Crystal record: Sn2Hf4C3Ge3 (P3m1)

This crystal was modelled from Sn2Si4C3Ge3 (P3m1; itself made from SiGe by substitution) by replacing Si by Hf.

The geometry is from rev-vdW-DF2 (VASP, 520 eV cutoff) under symmetry constraints.

Computing times, on virtual CPUs of a shared server
Method | k-points | Work | Runs | Total CPU time
rev-vdW-DF2 (VASP) | 10×10×2 or 11×11×2 | 6 cells of 12 atoms, relaxed | 53 | 38 h
This crystal was computed as one of a series. A total includes any relaxation, mostly from another method's geometry, and further runs for band edges, spin states, other properties or references, whose cells and meshes can differ.

An atom moved by 0.9 Å as the cell relaxed, so its bonds may not be those that it was built with. A machine-learned potential finds that this structure, once disturbed, distorts and gains at least 278 meV per atom. The density of states is a broadened average over interpolated bands, and can be 20% or more from the value at the Fermi level itself. The formation energy's elemental references include diamond-cubic C.

The crystal is trigonal (P3m1). Its primitive cell in extended XYZ format, in Å:
12
Lattice="-1.6887 2.9248 0 -1.6887 -2.9248 0 0 0 24.5884" pbc="T T T"
C -1.689 -0.975 1.97
C -1.689 0.975 5.011
C 0 0 7.996
Hf 0 0 1.151
Hf -1.689 0.975 7.211
Hf -1.689 -0.975 16.01
Hf -1.689 0.975 20.833
Ge -1.689 -0.975 13.323
Ge -1.689 0.975 18.166
Ge 0 0 23.013
Sn -1.689 -0.975 4.192
Sn 0 0 10.213

Property | rev-vdW-DF2
Formation energy (eV/atom) | 0.250
Volume per atom (Å³) | 20.24
Density of states within 0.4 eV of E_F (states/eV per atom) | 0.45

It has no band gap in rev-vdW-DF2, and the states at the Fermi level are mainly Hf d and Ge p.

In rev-vdW-DF2 it is unstable against its elements.